Trigonal ZrTiBSe from first principles

ZrTiBSe was built from ZrTiCSe (R3m) by replacing C by B.

How was it computed?
We optimised the atoms and lattice with plane-wave PBEsol, keeping the symmetry. For comparison we relaxed it with the machine-learned potential PET-OMat-S.

Computing times, on virtual CPUs of a shared AMD EPYC server
Method | k-points | One run
PBEsol | 13×13×13 | 50 s on 1 CPU
r2SCAN | 13×13×13 | 80 s on 1 CPU
HSE06 | 11×11×11 | 1.8 min on 8 CPUs
PET-OMat-S | n/a | under 1 s on 1 CPU
PBEsol+DMFT (w2dynamics) | 14×14×14 | not given
One run is the wall time to compute the 4-atom cell from scratch, at fixed geometry with those k-points, plus any analysis of its bands, orbitals and charges, which differs between methods. DMFT's k-points and times are for primitive cells, which can have fewer atoms, and one run covers its bands and all the iterations of its loop.

The plasma energy is the unscreened one, from the bands' slopes on the Fermi surface, which was sampled on a fine grid of its own, and not on the k-mesh. It is not the plasmon's energy, which is shifted by transitions between bands. Among metals that have been measured, Drude fits to optical data mostly come within 10% of such values for simple and noble metals. They are up to about 40% lower for transition metals and their compounds, and lower still for strongly correlated ones. The mean over directions is a root mean square, and can be far from the value in any one direction: here the values in the basal plane and along c differ by a factor of up to 1.7. The resistivity is only the part that phonons cause in a perfect, ordered crystal, by the Boltzmann equation with harmonic phonons and no thermal expansion. In tests, half of 74 compounds measured 1.1 to 2 times r2SCAN's value, or 1.2 to 2.1 times PBEsol's, in part from their defects. A quarter measured more, carbides often several times as much, and a few about a third less than was computed. The mean over directions is the inverse of the mean conductivity, and is near a polycrystal's value.

What does the calculation predict?
Method | Formation energy (eV/atom) | Volume per atom (Å³) | Resistivity from phonons at 300 K (mean over directions), in μΩ cm | Drude plasma energy (mean over directions), in eV
PBEsol | −1.005 | 15.44 | 35.7 | 3.48
PET-OMat-S | −0.955 | 16.00 | n/a | n/a

It has no band gap in PBEsol, and the states at the Fermi level are mainly Zr d and Ti d. It has none in HSE06 either. Dynamical mean-field theory (PBEsol+DMFT in w2dynamics; U = 4.6 eV and J = 0.57 eV on Ti d; a static U of 3 eV on Se p) describes the paramagnet at 600 K. Such results depend on U and J, and some true Mott insulators stay metals. The paramagnet is a Fermi liquid. It has a mass enhancement of 1.1 and no large unscreened d moment.

What is known of its stability?
At 0 K, PBEsol finds no imaginary vibration in a supercell of 500 atoms.

Where are the atoms?
The crystal is trigonal (R3m). Its primitive cell in POSCAR format:
ZrTiBSe
1.0
-3.4135 0 0
1.7067 -2.9562 0
1.7067 0.9854 6.1204
B Ti Se Zr
1 1 1 1
Direct
0.8095 0.4047 0.2142
0.5942 0.7971 0.3913
0.4506 0.2253 0.676
0.9937 0.9968 0.9905